Crystal record: BeZn5Se6 (P3m1)

This crystal was built from BeZn5Te6 (P3m1; itself made from ZnTe by substitution) by replacing Te by Se.

How was it computed?
The geometry is from r2SCAN (our DFT code, 500 eV cutoff) under symmetry constraints. Values from the hybrid HSE06 (VASP) follow a separate relaxation.

Computing times, on virtual CPUs of a shared AMD EPYC server
Method | k-points | One run
r2SCAN (our DFT code) | 8×8×2 | 70 s on 1 CPU
TASK (GPAW) | 8×8×2 | not given
mBJ (VASP) | 8×8×2 | not given
DD-RSH-CAM (VASP) | 5×5×1 | not given
HSE06 (VASP) | 4×4×1 | not given
One run is the wall time to compute the 12-atom cell from scratch, at fixed geometry with those k-points, plus any analysis of its bands, orbitals and charges, which differs between methods. One run of DD-RSH-CAM (VASP) leaves out the run for its permittivity. Semilocal runs correct the energies, forces and stresses of HSE06 (VASP) for a coarse k-mesh, and a single run's time leaves them out.

For the thermal conductivity, force constants were fitted to randomly displaced supercells, with k-meshes of their own, for the phonons' Boltzmann equation with three-phonon, four-phonon and isotope scattering. The crystal is perfect, ordered and at its 0 K volume, and conduction and scattering by electrons are left out. With r2SCAN or PBEsol, half of about 90 measured crystals came within a fifth and nine in ten within a factor of 2, not counting the softest and most anharmonic, for which no value is given. A random alloy can conduct several times less than an ordered one, and tens of times less if its masses differ widely. A learned potential lacks long-range dipole forces, and is typically 10 to 25% from DFT. The HSE06 k-mesh is coarse, which can put its gap about 0.05 eV off.

What does the calculation predict?
Method | Band gap (eV) | Formation energy (eV/atom) | Volume per atom (Å³) | Mean lattice thermal conductivity at 300 K (W/(m K))
r2SCAN | 2.15 | −0.835 | 21.85 | 13.8
HSE06 | 2.64 | −0.850 | 22.14 | n/a

In r2SCAN the gap is direct; the valence edge is mainly Se p; the conduction edge is mainly Zn s and Se s. LDA in the program GPAW disagrees on the band gap, giving 1.33 eV. Local-orbital LDA in the program GPAW disagrees on the band gap, giving 1.36 eV.

What is known of its stability?
At 0 K, r2SCAN finds no imaginary vibration at the zone centre.

Where are the atoms?
The crystal is trigonal (P3m1). Its primitive cell in extended XYZ format, in Å:
12
Lattice="3.9412 0 0 -1.9706 3.4132 0 0 0 19.4903" pbc="T T T"
Be 0 2.275 0.02
Zn 1.971 1.138 3.127
Zn 0 2.275 6.44
Zn 1.971 1.138 9.754
Zn 0 2.275 13.067
Zn 1.971 1.138 16.387
Se 0 2.275 2.258
Se 1.971 1.138 5.573
Se 0 2.275 8.887
Se 1.971 1.138 12.201
Se 0 2.275 15.514
Se 1.971 1.138 18.842